Relaxed structures: V2FePt3

The outermost plane of Pt on both faces of a (010) film of V2FePt3 was replaced by Co, Ni or Pd. The film has 12 atoms in its cell. They relaxed, at the in-plane lattice that an earlier step gave it.

A (010) film of V2FePt3, about 11 Å thick ({110} on the underlying tetragonal axes), spin-polarized, not the ground state, relaxed in PBEsol (doubtful):
12
Lattice="3.807 0 0 0 3.772 0 0 0 22.4324" pbc="T T F"
Pt 1.903 1.886 6.532
V 0 0 6.561
Fe 0 1.886 8.275
Pt 1.903 0 8.396
V 0 0 10.303
Pt 1.903 1.886 10.28
V 0 1.886 12.13
Pt 1.903 0 12.152
Pt 1.903 1.886 14.036
Fe 0 0 14.157
Pt 1.903 0 15.901
V 0 1.886 15.871

A (010) film of V2FePt3, about 11 Å thick ({110} on the underlying tetragonal axes), with Co for the outermost Pt, spin-polarized, relaxed in PBEsol (doubtful):
12
Lattice="3.807 0 0 0 3.772 0 0 0 22.3666" pbc="T T F"
V 0 0 6.644
Co 1.903 1.886 6.722
Fe 0 1.886 8.207
Pt 1.903 0 8.35
Pt 1.903 1.886 10.25
V 0 0 10.263
Pt 1.903 0 12.117
V 0 1.886 12.104
Pt 1.903 1.886 14.017
Fe 0 0 14.16
Co 1.903 0 15.645
V 0 1.886 15.722

A (010) film of V2FePt3, about 11 Å thick ({110} on the underlying tetragonal axes), with Ni for the outermost Pt, spin-polarized, relaxed in PBEsol (doubtful):
12
Lattice="3.807 0 0 0 3.772 0 0 0 22.3666" pbc="T T F"
V 0 0 6.649
Ni 1.903 1.886 6.714
Fe 0 1.886 8.228
Pt 1.903 0 8.343
Pt 1.903 1.886 10.246
V 0 0 10.271
Pt 1.903 0 12.121
V 0 1.886 12.095
Pt 1.903 1.886 14.023
Fe 0 0 14.138
Ni 1.903 0 15.652
V 0 1.886 15.717

A (010) film of V2FePt3, about 11 Å thick ({110} on the underlying tetragonal axes), with Pd for the outermost Pt, spin-polarized, relaxed in PBEsol (doubtful):
12
Lattice="3.807 0 0 0 3.772 0 0 0 22.3666" pbc="T T F"
Pd 1.903 1.886 6.46
V 0 0 6.613
Fe 0 1.886 8.242
Pt 1.903 0 8.356
Pt 1.903 1.886 10.246
V 0 0 10.267
Pt 1.903 0 12.121
V 0 1.886 12.1
Pt 1.903 1.886 14.011
Fe 0 0 14.125
V 0 1.886 15.753
Pd 1.903 0 15.907
